Relaxed structures: Pb4S3Se

The amount of Al in strained Pb4S3Se was varied, by putting it in place of one Pb atom (next to 5 S and 1 Se) in cells of 32, 16 and 8 atoms. In each cell the atoms and the lattice normal to the strained plane relaxed.

Pb4S3Se (Cmmm), under +1.5% of biaxial strain in the (001) plane ({110} on the underlying cubic axes), relaxed in PBE:
{"group": "Cmmm", "cell": {"a": 8.703, "b": 12.306, "c": 4.24}, "sites": [["Pb", "4g", 0.2433, 0, 0], ["Pb", "4j", 0, 0.2475, 0.5], ["S", "2d", 0, 0, 0.5], ["S", "4e", 0.25, 0.25, 0], ["Se", "2c", 0, 0.5, 0.5]]}

Al substituting for Pb (next to 5 S and 1 Se) in Pb4S3Se (Cmmm), under +1.5% of biaxial strain in the (001) plane ({110} on the underlying cubic axes), 6.25% Al, relaxed in PBE:
{"group": "Imm2", "cell": {"a": 8.703, "b": 16.797, "c": 12.306}, "sites": [["Al", "2b", 0, 0.5, 0.7856], ["Pb", "2a", 0, 0, 0.2487], ["Pb", "2a", 0, 0, 0.7527], ["Pb", "2b", 0, 0.5, 0.2549], ["Pb", "4d", 0, 0.2603, 0.7539], ["Pb", "4d", 0, 0.2622, 0.247], ["Pb", "8e", 0.2423, 0.3752, 0.9937], ["Pb", "8e", 0.2465, 0.1236, 0.9993], ["S", "2a", 0, 0, 0.9981], ["S", "2b", 0, 0.5, 0.9769], ["S", "4d", 0, 0.2505, 0.9999], ["S", "8e", 0.201, 0.3989, 0.7539], ["S", "8e", 0.244, 0.3725, 0.2528], ["Se", "2a", 0, 0, 0.5008], ["Se", "2b", 0, 0.5, 0.4893], ["Se", "4d", 0, 0.2496, 0.4965]]}

Al substituting for Pb (next to 5 S and 1 Se) in Pb4S3Se (Cmmm), under +1.5% of biaxial strain in the (001) plane ({110} on the underlying cubic axes), 12.5% Al, relaxed in PBE:
16
Lattice="-0.0225 -0.0787 8.4036 7.5248 -0.0393 4.1813 -2.5224 7.066 4.1411" pbc="T T T"
Pb 1.211 1.718 4.163
Pb 5.115 1.866 6.245
Pb -0.086 5.296 6.197
S 7.466 -0.045 6.285
Se 2.468 3.512 6.272
Pb 1.148 1.769 8.419
Pb 3.852 5.195 8.394
S 1.017 6.886 8.499
S 6.104 3.271 8.587
S -0.902 3.872 8.999
Al -0.233 5.815 10.108
S -2.271 6.854 10.426
Pb 5.063 1.606 10.5
Se 2.746 3.267 10.5
S 0.867 6.45 12.062
Pb 3.563 5.372 12.502

Al substituting for Pb (next to 5 S and 1 Se) in Pb4S3Se (Cmmm), under +1.5% of biaxial strain in the (001) plane ({110} on the underlying cubic axes), 25% Al, relaxed in PBE:
8
Lattice="-0.021 -0.0597 3.8657 7.536 0 -0.0418 -2.5111 7.1054 -0.0982" pbc="T T T"
Pb 4.262 4.923 0.145
Pb 0.592 2.361 0.182
S 1.049 6.255 0.282
Pb 4.995 1.389 1.69
Se 2.782 3.156 2.073
S 0.38 0.101 2.191
S -1.138 3.942 2.221
Al -0.237 6.003 2.182
